Relaxed structures: Zr4Ti4N5

The amount of C in Zr4Ti4N5 was varied, by putting it in place of one N atom (next to 2 Ti and 4 Zr) in cells of 26 and 13 atoms. In each cell the atoms and the lattice relaxed.

Zr4Ti4N5 (P-4m2), relaxed in LDA (CP2K):
{"group": "P-4m2", "cell": {"a": 4.354, "c": 8.891}, "sites": [["N", "1a", 0, 0, 0], ["N", "1b", 0.5, 0.5, 0], ["N", "1d", 0, 0, 0.5], ["N", "2g", 0, 0.5, 0.7433], ["Ti", "2f", 0.5, 0.5, 0.242], ["Ti", "2g", 0, 0.5, 0.5167], ["Zr", "2e", 0, 0, 0.2606], ["Zr", "2g", 0, 0.5, 0.9852]]}

C substituting for N (next to 2 Ti and 4 Zr) in Zr4Ti4N5 (P-4m2), 10% C, relaxed in r2SCAN (VASP):
{"group": "I-42m", "cell": {"a": 6.268, "c": 18.077}, "sites": [["C", "2a", 0, 0, 0], ["N", "2b", 0, 0, 0.5], ["N", "4c", 0, 0.5, 0], ["N", "4d", 0, 0.5, 0.25], ["N", "8i", 0.2496, 0.2496, 0.628], ["Ti", "4e", 0, 0, 0.122], ["Ti", "4e", 0, 0, 0.3772], ["Ti", "8i", 0.2499, 0.2499, 0.2421], ["Zr", "8h", 0, 0.5, 0.1309], ["Zr", "8i", 0.2494, 0.2494, 0.5073]]}

C substituting for N (next to 2 Ti and 4 Zr) in Zr4Ti4N5 (P-4m2), 10% C, relaxed in PBEsol (VASP):
{"group": "I-42m", "cell": {"a": 6.226, "c": 17.914}, "sites": [["C", "2a", 0, 0, 0], ["N", "2b", 0, 0, 0.5], ["N", "4c", 0, 0.5, 0], ["N", "4d", 0, 0.5, 0.25], ["N", "8i", 0.2497, 0.2497, 0.6283], ["Ti", "4e", 0, 0, 0.1215], ["Ti", "4e", 0, 0, 0.3783], ["Ti", "8i", 0.2497, 0.2497, 0.7418], ["Zr", "8h", 0, 0.5, 0.1304], ["Zr", "8i", 0.2493, 0.2493, 0.5074]]}

C substituting for N (next to 2 Ti and 4 Zr) in Zr4Ti4N5 (P-4m2), 10% C, relaxed in LDA (CP2K):
{"group": "I-42m", "cell": {"a": 6.178, "c": 17.776}, "sites": [["C", "2a", 0, 0, 0], ["N", "2b", 0, 0, 0.5], ["N", "4c", 0, 0.5, 0], ["N", "4d", 0, 0.5, 0.25], ["N", "8i", 0.2497, 0.2497, 0.6283], ["Ti", "4e", 0, 0, 0.1214], ["Ti", "4e", 0, 0, 0.3785], ["Ti", "8i", 0.2496, 0.2496, 0.7417], ["Zr", "8h", 0, 0.5, 0.1303], ["Zr", "8i", 0.2493, 0.2493, 0.5074]]}

C substituting for N (next to 2 Ti and 4 Zr) in Zr4Ti4N5 (P-4m2), 20% C, relaxed in r2SCAN (VASP):
13
Lattice="0 -4.4476 0 4.4476 0 0 0 0 9.0339" pbc="T T T"
C 2.224 -2.224 0
N 0 0 0
Zr 0 -2.224 0.134
Ti 2.224 -2.224 2.215
N 0 -2.224 2.314
Zr 0 0 2.364
Ti 0 -2.224 4.375
N 0 0 4.517
Ti 2.224 0 4.658
Zr 0 0 6.669
N 2.224 0 6.72
Ti 2.224 -2.224 6.819
Zr 2.224 0 8.9

C substituting for N (next to 2 Ti and 4 Zr) in Zr4Ti4N5 (P-4m2), 20% C, relaxed in PBEsol (VASP):
13
Lattice="0 -4.4165 0 4.4165 0 0 0 0 8.9545" pbc="T T T"
C 2.208 -2.208 0
N 0 0 0
Zr 0 -2.208 0.132
Ti 2.208 -2.208 2.185
N 0 -2.208 2.297
Zr 0 0 2.335
Ti 0 -2.208 4.331
N 0 0 4.477
Ti 2.208 0 4.624
Zr 0 0 6.62
N 2.208 0 6.658
Ti 2.208 -2.208 6.769
Zr 2.208 0 8.823

C substituting for N (next to 2 Ti and 4 Zr) in Zr4Ti4N5 (P-4m2), 20% C, relaxed in LDA (CP2K):
13
Lattice="0 -4.3817 0 4.3817 0 0 0 0 8.8836" pbc="T T T"
C 2.191 -2.191 0
N 0 0 0
Zr 0 -2.191 0.13
Ti 2.191 -2.191 2.167
N 0 -2.191 2.28
Zr 0 0 2.316
Ti 0 -2.191 4.296
N 0 0 4.442
Ti 2.191 0 4.588
Zr 0 0 6.568
N 2.191 0 6.604
Ti 2.191 -2.191 6.716
Zr 2.191 0 8.754
